Relaxed structures: FeZn

Films of FeZn with (110) faces were cut to different thicknesses. Each has the bulk's composition, and bare surfaces. Indices refer to the conventional cell of the ordered crystal (P4/mmm). On the cubic axes of the simpler crystal in which Fe and Zn aren't told apart, (110) is of the type {100}. The in-plane lattice was held at the bulk's, and all atoms relaxed.

FeZn (P4/mmm), spin-polarized, relaxed in r2SCAN:
{"group": "P4/mmm", "cell": {"a": 2.537, "c": 3.886}, "sites": [["Fe", "1a", 0, 0, 0], ["Zn", "1d", 0.5, 0.5, 0.5]]}

The (110) surface of FeZn (P4/mmm), 5.4 Å film, spin-polarized, relaxed in r2SCAN:
6
Lattice="3.8861 0 0 0 3.5881 0 0 0 16.5717" pbc="T T F"
Zn 1.943 0 6.418
Fe 0 1.794 6.608
Fe 0 0 8.286
Zn 1.943 1.794 8.286
Fe 0 1.794 9.963
Zn 1.943 0 10.154

The (110) surface of FeZn (P4/mmm), 5.4 Å film, spin-polarized, relaxed in PBEsol:
6
Lattice="3.7645 0 0 0 3.5718 0 0 0 16.5717" pbc="T T F"
Zn 1.882 0 6.434
Fe 0 1.786 6.656
Fe 0 0 8.286
Zn 1.882 1.786 8.286
Fe 0 1.786 9.916
Zn 1.882 0 10.138

The (110) surface of FeZn (P4/mmm), 7.1 Å film, spin-polarized, relaxed in r2SCAN:
8
Lattice="3.8861 0 0 0 3.5881 0 0 0 18.3576" pbc="T T F"
Zn 1.943 0 6.41
Fe 0 1.794 6.61
Fe 0 0 8.258
Zn 1.943 1.794 8.284
Zn 1.943 0 10.074
Fe 0 1.794 10.099
Fe 0 0 11.748
Zn 1.943 1.794 11.948

The (110) surface of FeZn (P4/mmm), 7.1 Å film, spin-polarized, relaxed in PBEsol:
8
Lattice="3.7645 0 0 0 3.5718 0 0 0 18.3576" pbc="T T F"
Zn 1.882 0 6.422
Fe 0 1.786 6.66
Fe 0 0 8.245
Zn 1.882 1.786 8.302
Zn 1.882 0 10.055
Fe 0 1.786 10.113
Fe 0 0 11.698
Zn 1.882 1.786 11.936

The (110) surface of FeZn (P4/mmm), 8.9 Å film, spin-polarized, relaxed in r2SCAN:
10
Lattice="3.8861 0 0 0 3.5881 0 0 0 20.1435" pbc="T T F"
Zn 1.943 0 6.404
Fe 0 1.794 6.594
Fe 0 0 8.267
Zn 1.943 1.794 8.266
Zn 1.943 0 10.072
Fe 0 1.794 10.072
Fe 0 0 11.876
Zn 1.943 1.794 11.877
Fe 0 1.794 13.55
Zn 1.943 0 13.739

The (110) surface of FeZn (P4/mmm), 8.9 Å film, spin-polarized, relaxed in PBEsol:
10
Lattice="3.7645 0 0 0 3.5718 0 0 0 20.1435" pbc="T T F"
Zn 1.882 0 6.428
Fe 0 1.786 6.659
Fe 0 0 8.262
Zn 1.882 1.786 8.301
Zn 1.882 0 10.072
Fe 0 1.786 10.072
Zn 1.882 1.786 11.842
Fe 0 0 11.881
Fe 0 1.786 13.484
Zn 1.882 0 13.715

The (110) surface of FeZn (P4/mmm), 10.7 Å film, spin-polarized, relaxed in r2SCAN:
12
Lattice="3.8861 0 0 0 3.5881 0 0 0 21.9293" pbc="T T F"
Zn 1.943 0 6.419
Fe 0 1.794 6.605
Fe 0 0 8.268
Zn 1.943 1.794 8.272
Zn 1.943 0 10.063
Fe 0 1.794 10.077
Fe 0 0 11.852
Zn 1.943 1.794 11.866
Zn 1.943 0 13.658
Fe 0 1.794 13.661
Fe 0 0 15.325
Zn 1.943 1.794 15.511
